Trigonal BaCdPt2Zn2 from first principles

This crystal was built from BaMgPt2Zn2 (P-3m1) by replacing Mg by Cd.

The geometry is from r2SCAN (our DFT code, 500 eV cutoff) under symmetry constraints. Values from the hybrid HSE06 (our DFT code) follow a separate relaxation.

Computing times, on virtual CPUs of a shared Intel Xeon server
Method | k-points | One run
r2SCAN (our DFT code) | 9×9×5 | 76 s on 1 CPU
rMS-RPBEl (VASP) | 9×9×5 | not given
r2SCAN+SOC (our DFT code) | 9×9×5 | 1.7 min on 4 CPUs
HSE06 (our DFT code) | 7×7×4 | 59 s on 4 CPUs
One run is the wall time to compute the 6-atom cell from scratch, at fixed geometry with those k-points, plus any analysis of its bands, orbitals and charges, which differs between methods.

The plasma energy is the unscreened one, from the bands' slopes on the Fermi surface, which was sampled on a fine grid of its own, and not on the k-mesh. It is not the plasmon's energy, which is shifted by transitions between bands. Among metals that have been measured, Drude fits to optical data mostly come within 10% of such values for simple and noble metals. They are up to about 40% lower for transition metals and their compounds, and lower still for strongly correlated ones. The mean over directions is a root mean square, and can be far from the value in any one direction: here the values in the basal plane and along c differ by a factor of up to 2.0. Spin-orbit coupling can matter with Pt: in tests on metals with 5d elements, it lowered the plasma energy by 5% typically and 17% at most. The resistivity is only the part that phonons cause in a perfect, ordered crystal, by the Boltzmann equation with harmonic phonons and no thermal expansion. In tests, half of 74 compounds measured 1.1 to 2 times r2SCAN's value, or 1.2 to 2.1 times PBEsol's, in part from their defects. A quarter measured more, carbides often several times as much, and a few about a third less than was computed. Spin-orbit coupling is left out, and can matter with Pt: in tests with Ta, W, Re, Ir and Pt, leaving it out put the resistivity 4 to 36% low. The mean over directions is the inverse of the mean conductivity, and is near a polycrystal's value. HSE06 tends to make a metal's bands too wide and its moments too large, so a GGA is often nearer to measurement.

Formation energy (eV/atom): r2SCAN gives −0.615, HSE06 gives −0.622
Volume per atom (Å³): r2SCAN gives 21.39, HSE06 gives 21.65
Resistivity from phonons at 300 K (mean over directions), in μΩ cm: r2SCAN gives 14.3
Drude plasma energy (mean over directions), in eV: r2SCAN gives 4.88

It has no band gap in r2SCAN. It has none in HSE06 either.

At 0 K, r2SCAN finds no imaginary vibration in a supercell of 192 atoms.

Trigonal, P-3m1 (No. 164), with a = 4.417 Å, c = 7.595 Å
Cd 1b (0, 0, 1/2)
Zn 2d (2/3, 1/3, 0.327)
Ba 1a (0, 0, 0)
Pt 2d (1/3, 2/3, 0.312)